Relaxed structures: In2Ga2Se3Te

One point defect at a time was put into strained In2Ga2Se3Te: Ga vacancy (site 2 of 2); Se vacancy (site 2 of 3); Te vacancy. The perfect cell has 32 atoms. Its lattice was held, and the atoms relaxed.

In2Ga2Se3Te (P3m1), under -3% of biaxial strain in the (0001) plane (on the ordered crystal's own axes), relaxed in PBE+D3(BJ) (Quantum ESPRESSO):
{"group": "P3m1", "cell": {"a": 3.849, "c": 16.789}, "sites": [["Ga", "1a", 0, 0, 0.5764], ["Ga", "1b", "1/3", "2/3", 0.091], ["In", "1a", 0, 0, 0.4204], ["In", "1b", "1/3", "2/3", 0.9355], ["Se", "1a", 0, 0, 0.1587], ["Se", "1c", "2/3", "1/3", 0.3376], ["Se", "1c", "2/3", "1/3", 0.6448], ["Te", "1a", 0, 0, 0.8356]]}

A neutral Ga vacancy (site 2 of 2) in In2Ga2Se3Te (P3m1), under -3% of biaxial strain in the (0001) plane (on the ordered crystal's own axes), 32-atom cell, spin-polarized, relaxed in PBE+D3(BJ) (Quantum ESPRESSO):
{"group": "P3m1", "cell": {"a": 7.697, "c": 16.789}, "sites": [["Ga", "1c", "2/3", "1/3", 0.9132], ["Ga", "3d", 0.0042, 0.5021, 0.4235], ["Ga", "3d", 0.1666, 0.3331, 0.9127], ["In", "1a", 0, 0, 0.5098], ["In", "1c", "2/3", "1/3", 0.0686], ["In", "3d", 0.0132, 0.5066, 0.5797], ["In", "3d", 0.1662, 0.3325, 0.0701], ["Se", "1a", 0, 0, 0.844], ["Se", "1b", "1/3", "2/3", 0.3505], ["Se", "1b", "1/3", "2/3", 0.6721], ["Se", "3d", 0.291, 0.1455, 0.6347], ["Se", "3d", 0.305, 0.1525, 0.3782], ["Se", "3d", 0.5007, 0.0013, 0.8445], ["Te", "1a", 0, 0, 0.1731], ["Te", "3d", 0.5012, 0.0024, 0.1715]]}

A neutral Se vacancy (site 2 of 3) in In2Ga2Se3Te (P3m1), under -3% of biaxial strain in the (0001) plane (on the ordered crystal's own axes), 32-atom cell, spin-polarized, relaxed in PBE+D3(BJ) (Quantum ESPRESSO):
{"group": "P3m1", "cell": {"a": 7.697, "c": 16.789}, "sites": [["Ga", "1a", 0, 0, 0.4262], ["Ga", "1c", "2/3", "1/3", 0.9038], ["Ga", "3d", 0.0075, 0.5037, 0.427], ["Ga", "3d", 0.166, 0.332, 0.9079], ["In", "1a", 0, 0, 0.5818], ["In", "1c", "2/3", "1/3", 0.0601], ["In", "3d", 0.0447, 0.5224, 0.5854], ["In", "3d", 0.1658, 0.3316, 0.0634], ["Se", "1a", 0, 0, 0.8389], ["Se", "1b", "1/3", "2/3", 0.3516], ["Se", "3d", 0.0043, 0.5021, 0.8383], ["Se", "3d", 0.3344, 0.1672, 0.3592], ["Se", "3d", 0.3384, 0.1692, 0.661], ["Te", "1a", 0, 0, 0.1645], ["Te", "3d", 0.5012, 0.0025, 0.1617]]}

A neutral Te vacancy in In2Ga2Se3Te (P3m1), under -3% of biaxial strain in the (0001) plane (on the ordered crystal's own axes), 32-atom cell, relaxed in PBE+D3(BJ) (Quantum ESPRESSO):
{"group": "P3m1", "cell": {"a": 7.697, "c": 16.789}, "sites": [["Ga", "1a", 0, 0, 0.9082], ["Ga", "1b", "1/3", "2/3", 0.4225], ["Ga", "3d", 0.007, 0.5035, 0.9147], ["Ga", "3d", 0.3314, 0.1657, 0.4205], ["In", "1a", 0, 0, 0.0627], ["In", "1b", "1/3", "2/3", 0.5787], ["In", "3d", 0.0512, 0.5256, 0.0722], ["In", "3d", 0.3311, 0.1656, 0.5767], ["Se", "1b", "1/3", "2/3", 0.8401], ["Se", "1c", "2/3", "1/3", 0.3535], ["Se", "1c", "2/3", "1/3", 0.6579], ["Se", "3d", 0.1661, 0.3321, 0.6605], ["Se", "3d", 0.1679, 0.3359, 0.3516], ["Se", "3d", 0.3376, 0.1688, 0.8456], ["Te", "3d", 0.3335, 0.1667, 0.1624]]}
